Relaxed structures: NbB

Shear strain was applied to NbB between [001] and [010]. The strain is the decrease of the right angle between them, in hundredths of a radian. Only the atoms relaxed in the strained cells.

NbB (Cmcm), relaxed in optB86b-vdW (VASP):
{"group": "Cmcm", "cell": {"a": 3.295, "b": 8.725, "c": 3.164}, "sites": [["B", "4c", 0, 0.4412, 0.75], ["Nb", "4c", 0, 0.1457, 0.75]]}

NbB (Cmcm), relaxed in SCAN+rVV10 (VASP):
{"group": "Cmcm", "cell": {"a": 3.294, "b": 8.714, "c": 3.158}, "sites": [["B", "4c", 0, 0.4414, 0.75], ["Nb", "4c", 0, 0.1456, 0.75]]}

NbB (Cmcm), relaxed in rev-vdW-DF2 (CP2K):
{"group": "Cmcm", "cell": {"a": 3.308, "b": 8.766, "c": 3.172}, "sites": [["B", "4c", 0, 0.4418, 0.75], ["Nb", "4c", 0, 0.1456, 0.75]]}

NbB (Cmcm), +1.5% shear strain between [001] and [010], relaxed in r2SCAN (our DFT code):
{"group": "C2/m", "cell": {"a": 8.744, "b": 3.298, "c": 3.167, "beta": 90.86}, "sites": [["B", "4i", 0.0584, 0.5, 0.2495], ["Nb", "4i", 0.1453, 0, 0.7508]]}

NbB (Cmcm), +1.5% shear strain between [001] and [010], relaxed in PBEsol (our DFT code):
{"group": "C2/m", "cell": {"a": 8.689, "b": 3.278, "c": 3.153, "beta": 90.86}, "sites": [["B", "4i", 0.0587, 0.5, 0.2497], ["Nb", "4i", 0.1454, 0, 0.7508]]}

NbB (Cmcm), +1.5% shear strain between [001] and [010], relaxed in optB86b-vdW (VASP):
{"group": "C2/m", "cell": {"a": 8.725, "b": 3.295, "c": 3.164, "beta": 90.86}, "sites": [["B", "4i", 0.0589, 0.5, 0.2495], ["Nb", "4i", 0.1457, 0, 0.7507]]}

NbB (Cmcm), +1.5% shear strain between [001] and [010], relaxed in r2SCAN+SOC (our DFT code):
{"group": "C2/m", "cell": {"a": 8.744, "b": 3.298, "c": 3.167, "beta": 90.86}, "sites": [["B", "4i", 0.0584, 0.5, 0.2495], ["Nb", "4i", 0.1453, 0, 0.7507]]}

NbB (Cmcm), +1.5% shear strain between [001] and [010], relaxed in SCAN+rVV10 (VASP):
{"group": "C2/m", "cell": {"a": 8.715, "b": 3.294, "c": 3.158, "beta": 90.86}, "sites": [["B", "4i", 0.0586, 0.5, 0.2494], ["Nb", "4i", 0.1456, 0, 0.7507]]}

NbB (Cmcm), +1.5% shear strain between [001] and [010], relaxed in HSE06 (our DFT code):
{"group": "C2/m", "cell": {"a": 8.696, "b": 3.283, "c": 3.157, "beta": 90.86}, "sites": [["B", "4i", 0.059, 0.5, 0.2494], ["Nb", "4i", 0.1454, 0, 0.7507]]}

NbB (Cmcm), +1.5% shear strain between [001] and [010], relaxed in rev-vdW-DF2 (CP2K):
{"group": "C2/m", "cell": {"a": 8.766, "b": 3.308, "c": 3.172, "beta": 90.86}, "sites": [["B", "4i", 0.0582, 0.5, 0.2494], ["Nb", "4i", 0.1456, 0, 0.7507]]}

NbB (Cmcm), +3% shear strain between [001] and [010], relaxed in r2SCAN (our DFT code):
{"group": "C2/m", "cell": {"a": 8.745, "b": 3.298, "c": 3.167, "beta": 91.72}, "sites": [["B", "4i", 0.0585, 0.5, 0.2491], ["Nb", "4i", 0.1452, 0, 0.7515]]}

NbB (Cmcm), +3% shear strain between [001] and [010], relaxed in PBEsol (our DFT code):
{"group": "C2/m", "cell": {"a": 8.69, "b": 3.278, "c": 3.153, "beta": 91.72}, "sites": [["B", "4i", 0.0588, 0.5, 0.2493], ["Nb", "4i", 0.1454, 0, 0.7516]]}

NbB (Cmcm), +3% shear strain between [001] and [010], relaxed in optB86b-vdW (VASP):
{"group": "C2/m", "cell": {"a": 8.726, "b": 3.295, "c": 3.164, "beta": 91.72}, "sites": [["B", "4i", 0.059, 0.5, 0.2489], ["Nb", "4i", 0.1456, 0, 0.7514]]}

NbB (Cmcm), +3% shear strain between [001] and [010], relaxed in r2SCAN+SOC (our DFT code):
{"group": "C2/m", "cell": {"a": 8.744, "b": 3.298, "c": 3.167, "beta": 91.72}, "sites": [["B", "4i", 0.0585, 0.5, 0.249], ["Nb", "4i", 0.1452, 0, 0.7515]]}

NbB (Cmcm), +3% shear strain between [001] and [010], relaxed in SCAN+rVV10 (VASP):
{"group": "C2/m", "cell": {"a": 8.715, "b": 3.294, "c": 3.158, "beta": 91.72}, "sites": [["B", "4i", 0.0587, 0.5, 0.2488], ["Nb", "4i", 0.1456, 0, 0.7514]]}

NbB (Cmcm), +3% shear strain between [001] and [010], relaxed in HSE06 (our DFT code):
{"group": "C2/m", "cell": {"a": 8.696, "b": 3.283, "c": 3.157, "beta": 91.72}, "sites": [["B", "4i", 0.0591, 0.5, 0.2488], ["Nb", "4i", 0.1454, 0, 0.7514]]}

NbB (Cmcm), +3% shear strain between [001] and [010], relaxed in rev-vdW-DF2 (CP2K):
{"group": "C2/m", "cell": {"a": 8.767, "b": 3.308, "c": 3.172, "beta": 91.72}, "sites": [["B", "4i", 0.0583, 0.5, 0.2487], ["Nb", "4i", 0.1456, 0, 0.7513]]}

NbB (Cmcm), +4.5% shear strain between [001] and [010], relaxed in r2SCAN (our DFT code):
{"group": "C2/m", "cell": {"a": 8.746, "b": 3.298, "c": 3.168, "beta": 92.58}, "sites": [["B", "4i", 0.0587, 0.5, 0.2485], ["Nb", "4i", 0.1452, 0, 0.7523]]}

NbB (Cmcm), +4.5% shear strain between [001] and [010], relaxed in PBEsol (our DFT code):
{"group": "C2/m", "cell": {"a": 8.691, "b": 3.278, "c": 3.153, "beta": 92.58}, "sites": [["B", "4i", 0.059, 0.5, 0.2489], ["Nb", "4i", 0.1453, 0, 0.7524]]}

NbB (Cmcm), +4.5% shear strain between [001] and [010], relaxed in optB86b-vdW (VASP):
{"group": "C2/m", "cell": {"a": 8.727, "b": 3.295, "c": 3.165, "beta": 92.58}, "sites": [["B", "4i", 0.0592, 0.5, 0.2483], ["Nb", "4i", 0.1456, 0, 0.7521]]}

NbB (Cmcm), +4.5% shear strain between [001] and [010], relaxed in r2SCAN+SOC (our DFT code):
{"group": "C2/m", "cell": {"a": 8.745, "b": 3.298, "c": 3.168, "beta": 92.58}, "sites": [["B", "4i", 0.0587, 0.5, 0.2485], ["Nb", "4i", 0.1452, 0, 0.7523]]}

NbB (Cmcm), +4.5% shear strain between [001] and [010], relaxed in SCAN+rVV10 (VASP):
{"group": "C2/m", "cell": {"a": 8.717, "b": 3.294, "c": 3.159, "beta": 92.58}, "sites": [["B", "4i", 0.0589, 0.5, 0.2481], ["Nb", "4i", 0.1455, 0, 0.7522]]}

NbB (Cmcm), +4.5% shear strain between [001] and [010], relaxed in HSE06 (our DFT code):
{"group": "C2/m", "cell": {"a": 8.698, "b": 3.283, "c": 3.157, "beta": 92.58}, "sites": [["B", "4i", 0.0593, 0.5, 0.2482], ["Nb", "4i", 0.1453, 0, 0.7521]]}

NbB (Cmcm), +4.5% shear strain between [001] and [010], relaxed in rev-vdW-DF2 (CP2K):
{"group": "C2/m", "cell": {"a": 8.768, "b": 3.308, "c": 3.173, "beta": 92.58}, "sites": [["B", "4i", 0.0585, 0.5, 0.248], ["Nb", "4i", 0.1455, 0, 0.752]]}
